Relaxed structures: Pb3Zr2S7

In Pb3Zr2S7, every S atom was replaced by O or Se. Each began in the structure of Pb3Zr2S7, and the atoms and the lattice relaxed within its symmetry.

Pb3Zr2S7 (I4/mmm), unstable to distortion according to a learned potential, relaxed in PBE (CP2K):
{"group": "I4/mmm", "cell": {"a": 4.997, "c": 24.565}, "sites": [["Pb", "2a", 0, 0, 0], ["Pb", "4e", 0, 0, 0.18], ["S", "2b", 0, 0, 0.5], ["S", "4e", 0, 0, 0.2949], ["S", "8g", 0, 0.5, 0.0978], ["Zr", "4e", 0, 0, 0.3959]]}

Pb3Zr2Se7 (I4/mmm), unstable to distortion according to a learned potential, relaxed in PBE (CP2K):
{"group": "I4/mmm", "cell": {"a": 5.264, "c": 25.238}, "sites": [["Pb", "2a", 0, 0, 0], ["Pb", "4e", 0, 0, 0.1731], ["Se", "2b", 0, 0, 0.5], ["Se", "4e", 0, 0, 0.2904], ["Se", "8g", 0, 0.5, 0.097], ["Zr", "4e", 0, 0, 0.3915]]}

Pb3Zr2Se7 (I4/mmm), held on the lattice of Pb3Zr2S7, relaxed in PBEsol (Quantum ESPRESSO):
{"group": "I4/mmm", "cell": {"a": 4.942, "c": 24.015}, "sites": [["Pb", "2a", 0, 0, 0], ["Pb", "4e", 0, 0, 0.165], ["Se", "2b", 0, 0, 0.5], ["Se", "4e", 0, 0, 0.2833], ["Se", "8g", 0, 0.5, 0.0869], ["Zr", "4e", 0, 0, 0.3849]]}

Pb3Zr2Se7 (I4/mmm), held on the lattice of Pb3Zr2S7, relaxed in PBE (CP2K):
{"group": "I4/mmm", "cell": {"a": 4.997, "c": 24.562}, "sites": [["Pb", "2a", 0, 0, 0], ["Pb", "4e", 0, 0, 0.1681], ["Se", "2b", 0, 0, 0.5], ["Se", "4e", 0, 0, 0.2855], ["Se", "8g", 0, 0.5, 0.0898], ["Zr", "4e", 0, 0, 0.3861]]}
